Relaxed structures: Ag2HgSnS2Se2

In Ag2HgSnS2Se2, every Sn atom was replaced by Si, Ge or Pb. Each began in the structure of Ag2HgSnS2Se2, and the atoms and the lattice relaxed within its symmetry.

Ag2HgSnS2Se2 (Fmm2), relaxed in HSE12s:
{"group": "Fmm2", "cell": {"a": 8.218, "b": 8.42, "c": 12.291}, "sites": [["Ag", "8b", 0.25, 0.25, 0.499], ["Hg", "4a", 0, 0, 0.2352], ["S", "8d", 0.2362, 0, 0.6174], ["Se", "8c", 0, 0.2403, 0.8588], ["Sn", "4a", 0, 0, 0.7348]]}

Ag2HgSiS2Se2 (Fmm2), relaxed in HSE12s:
{"group": "Fmm2", "cell": {"a": 7.986, "b": 8.157, "c": 11.938}, "sites": [["Ag", "8b", 0.25, 0.25, 0.4984], ["Hg", "4a", 0, 0, 0.2435], ["S", "8d", 0.2163, 0, 0.6253], ["Se", "8c", 0, 0.2173, 0.8502], ["Si", "4a", 0, 0, 0.7293]]}

Ag2HgGeS2Se2 (Fmm2), relaxed in r2SCAN:
{"group": "Fmm2", "cell": {"a": 8.065, "b": 8.296, "c": 11.877}, "sites": [["Ag", "8b", 0.25, 0.25, 0.0003], ["Ge", "4a", 0, 0, 0.7314], ["Hg", "4a", 0, 0, 0.2399], ["S", "8d", 0.2235, 0, 0.6189], ["Se", "8c", 0, 0.2253, 0.8554]]}

Ag2HgGeS2Se2 (Fmm2), relaxed in HSE12s:
{"group": "Fmm2", "cell": {"a": 8.045, "b": 8.249, "c": 12.06}, "sites": [["Ag", "8b", 0.25, 0.25, 0.4989], ["Ge", "4a", 0, 0, 0.732], ["Hg", "4a", 0, 0, 0.2395], ["S", "8d", 0.2232, 0, 0.6223], ["Se", "8c", 0, 0.2254, 0.8533]]}

Ag2HgPbS2Se2 (Fmm2), relaxed in PBEsol:
{"group": "Fmm2", "cell": {"a": 8.303, "b": 8.513, "c": 11.907}, "sites": [["Ag", "8b", 0.25, 0.25, 0.0009], ["Hg", "4a", 0, 0, 0.2311], ["Pb", "4a", 0, 0, 0.7371], ["S", "8d", 0.2494, 0, 0.6056], ["Se", "8c", 0, 0.2446, 0.3697]]}

Ag2HgPbS2Se2 (Fmm2), relaxed in r2SCAN+rVV10:
{"group": "Fmm2", "cell": {"a": 8.273, "b": 8.537, "c": 12.069}, "sites": [["Ag", "8b", 0.25, 0.25, 0.0013], ["Hg", "4a", 0, 0, 0.2309], ["Pb", "4a", 0, 0, 0.7381], ["S", "8d", 0.2457, 0, 0.608], ["Se", "8c", 0, 0.247, 0.3665]]}

Ag2HgPbS2Se2 (Fmm2), relaxed in HSE12s:
{"group": "Fmm2", "cell": {"a": 8.311, "b": 8.521, "c": 12.32}, "sites": [["Ag", "8b", 0.25, 0.25, 0.4995], ["Hg", "4a", 0, 0, 0.2317], ["Pb", "4a", 0, 0, 0.7376], ["S", "8d", 0.2427, 0, 0.6138], ["Se", "8c", 0, 0.2495, 0.8624]]}

Ag2HgGeS2Se2 (Fmm2), held on the lattice of Ag2HgSnS2Se2, relaxed in r2SCAN:
{"group": "Fmm2", "cell": {"a": 8.226, "b": 8.458, "c": 12.139}, "sites": [["Ag", "8b", 0.25, 0.25, 0.0001], ["Ge", "4a", 0, 0, 0.7299], ["Hg", "4a", 0, 0, 0.243], ["S", "8d", 0.2221, 0, 0.6199], ["Se", "8c", 0, 0.2236, 0.8538]]}

Ag2HgGeS2Se2 (Fmm2), held on the lattice of Ag2HgSnS2Se2, relaxed in PBEsol:
{"group": "Fmm2", "cell": {"a": 8.173, "b": 8.404, "c": 11.906}, "sites": [["Ag", "8b", 0.25, 0.25, 0.0007], ["Ge", "4a", 0, 0, 0.7313], ["Hg", "4a", 0, 0, 0.2396], ["S", "8d", 0.2246, 0, 0.6169], ["Se", "8c", 0, 0.227, 0.8573]]}

Ag2HgGeS2Se2 (Fmm2), held on the lattice of Ag2HgSnS2Se2, relaxed in HSE12s:
{"group": "Fmm2", "cell": {"a": 8.217, "b": 8.42, "c": 12.29}, "sites": [["Ag", "8b", 0.25, 0.25, 0.4989], ["Ge", "4a", 0, 0, 0.7306], ["Hg", "4a", 0, 0, 0.2424], ["S", "8d", 0.2217, 0, 0.6236], ["Se", "8c", 0, 0.2238, 0.8514]]}
